Relaxed structures from a DFT study of P on S's site in CdS (P63mc)

They can include metastable forms and reference structures, such as a clean host or a free molecule. Learned potentials proposed many of the starting structures, and made any amorphous part.

A periodic cell (Cd24PS23, charge -1), relaxed in DD-RSH-CAM:
48
Lattice="8.2872 0 -6.7361 -4.1436 7.1769 -6.7361 4.1436 7.1769 6.7361" pbc="T T T"
Cd 4.154 4.838 -10.109
Cd 6.168 8.421 -10.1
S 4.137 4.787 -7.563
S 2.03 8.368 -7.532
S 6.223 8.358 -7.526
Cd 4.127 9.569 -6.777
Cd 8.273 2.398 -6.654
Cd -2.102 6.01 -6.736
Cd 2.056 5.978 -6.743
Cd 6.219 5.969 -6.705
Cd -0.041 9.554 -6.705
Cd 8.277 9.578 -6.735
S 4.125 2.388 -4.207
P 8.293 2.411 -4.181
S -2.046 5.988 -4.205
S 2.1 5.981 -4.203
S 6.214 6.023 -4.171
S 0.034 9.566 -4.171
S 4.149 9.582 -4.214
S 8.295 9.614 -4.196
S 6.184 13.152 -4.171
Cd 6.275 1.24 -3.371
Cd 8.289 4.739 -3.364
Cd 0.016 4.804 -3.39
Cd 4.172 4.769 -3.372
Cd 2.099 8.371 -3.37
Cd 6.227 8.409 -3.374
Cd 4.115 11.966 -3.376
S 2.053 1.202 -0.87
S -0.022 4.788 -0.87
S 10.348 8.374 -0.864
S 4.114 4.775 -0.826
S 8.269 4.813 -0.79
S 2.062 8.368 -0.828
S 6.204 8.38 -0.831
S -0.027 11.973 -0.825
S 4.114 11.967 -0.832
Cd 2.031 5.963 0.003
Cd 6.182 5.979 -0.001
Cd 10.336 6.008 0.031
Cd 4.13 9.574 -0.015
Cd 8.297 9.563 -0.003
S 2.065 6.026 2.533
S 6.182 5.981 2.538
S 4.149 9.589 2.514
Cd 6.212 8.379 3.346
Cd 4.101 4.784 3.365
Cd 2.08 8.404 3.353

A periodic cell (Cd24PS23, net moment 1 μB), relaxed in DD-RSH-CAM:
48
Lattice="8.2872 0 -6.7361 -4.1436 7.1769 -6.7361 4.1436 7.1769 6.7361" pbc="T T T"
Cd 4.17 4.796 -10.103
Cd 6.166 8.297 -10.057
Cd 2.036 8.358 -9.994
S 4.137 4.789 -7.566
S 2.066 8.389 -7.497
S 6.213 8.361 -7.52
Cd 8.269 2.383 -6.752
Cd 2.069 5.968 -6.727
Cd 6.215 5.964 -6.717
Cd 4.163 9.594 -6.715
Cd 8.284 9.577 -6.738
S 4.197 2.413 -4.209
P 8.34 2.439 -4.234
S -2.043 5.94 -4.223
S 2.081 5.996 -4.195
S 6.177 6.05 -4.186
S -0.06 9.564 -4.171
S 4.123 9.607 -4.177
S 8.291 9.59 -4.202
S 6.242 13.2 -4.193
Cd 2.1 1.212 -3.402
Cd 0.025 4.768 -3.386
Cd 4.147 4.808 -3.356
Cd 2.045 8.392 -3.37
Cd 6.208 8.431 -3.359
Cd 4.147 12.001 -3.374
Cd 8.197 4.802 -3.329
S 2.077 1.2 -0.877
S -0.018 4.788 -0.863
S 10.344 8.371 -0.88
S 4.117 4.783 -0.819
S 8.269 4.814 -0.784
S 2.061 8.371 -0.832
S 6.21 8.385 -0.822
S -0.015 11.967 -0.831
S 4.137 11.979 -0.839
Cd 4.103 2.398 0.029
Cd 2.033 5.974 0
Cd 6.179 5.99 0.004
Cd 10.353 6.004 -0.007
Cd 4.129 9.581 -0.024
Cd 8.295 9.565 -0.022
Cd 2.056 13.176 -0.02
S 2.026 5.959 2.539
S 6.202 5.991 2.541
S 4.159 9.559 2.509
Cd 2.076 8.366 3.325
Cd 4.119 4.794 3.366
